Computed properties of Sc2Ru3Al (Cmmm)

Sc2Ru3Al was built from Sc2Ru3Sn (Cmmm) by replacing Sn by Al.

The geometry is from r2SCAN (our DFT code, 500 eV cutoff) under symmetry constraints. Values from the hybrid HSE06 (our DFT code) follow a separate relaxation.

Computing times, on virtual CPUs of a shared AMD EPYC server
Method | k-points | One run
r2SCAN (our DFT code) | 8×8×11 | 64 s on 1 CPU
r2SCAN+SOC (our DFT code) | 8×8×11 | 78 s on 2 CPUs
OFR2 (VASP) | 8×8×11 | not given
HSE06 (our DFT code) | 7×7×9 | 68 s on 4 CPUs
HSE12s (our DFT code) | 7×7×9 | 69 s on 4 CPUs
PBEsol+DMFT (w2dynamics) | 10×8×8 | not given
One run is the wall time to compute the 6-atom cell from scratch, at fixed geometry with those k-points, plus any analysis of its bands, orbitals and charges, which differs between methods. DMFT's k-points and times are for primitive cells, which can have fewer atoms, and one run covers its bands and all the iterations of its loop.

The plasma energy is the unscreened one, from the bands' slopes on the Fermi surface, which was sampled on a fine grid of its own, and not on the k-mesh. It is not the plasmon's energy, which is shifted by transitions between bands. Among metals that have been measured, Drude fits to optical data mostly come within 10% of such values for simple and noble metals. They are up to about 40% lower for transition metals and their compounds, and lower still for strongly correlated ones. The mean over directions is a root mean square. The resistivity is only the part that phonons cause in a perfect, ordered crystal, by the Boltzmann equation with harmonic phonons and no thermal expansion. In tests, half of 74 compounds measured 1.1 to 2 times r2SCAN's value, or 1.2 to 2.1 times PBEsol's, in part from their defects. A quarter measured more, carbides often several times as much, and a few about a third less than was computed. The mean over directions is the inverse of the mean conductivity, and is near a polycrystal's value. HSE06 tends to make a metal's bands too wide and its moments too large, so a GGA is often nearer to measurement.

Property | r2SCAN | HSE06
Formation energy (eV/atom) | −0.610 | −0.725
Volume per atom (Å³) | 15.26 | 15.14
Resistivity from phonons at 300 K (mean over directions), in μΩ cm | 14.7 | n/a
Drude plasma energy (mean over directions), in eV | 5.61 | n/a

It has no band gap in r2SCAN, and the states at the Fermi level are mainly Ru d. It has none in HSE06 or HSE12s either. Dynamical mean-field theory (PBEsol+DMFT in w2dynamics; U = 4.7 eV and J = 0.62 eV on Ru d) describes the paramagnet at 600 K. Such results depend on U and J. The paramagnet is a Fermi liquid. It has a mass enhancement of 1.2 and no large unscreened d moment.

At 0 K, r2SCAN finds no imaginary vibration in a supercell of 216 atoms.

The crystal is orthorhombic (Cmmm). Its primitive cell in extended XYZ format, in Å:
6
Lattice="2.1757 -6.6056 0 2.1757 6.6056 0 0 0 3.1855" pbc="T T T"
Sc 2.176 -2.146 0
Sc 2.176 2.146 0
Ru 2.176 0 1.593
Ru 2.176 -4.486 1.593
Ru 2.176 4.486 1.593
Al 0 0 0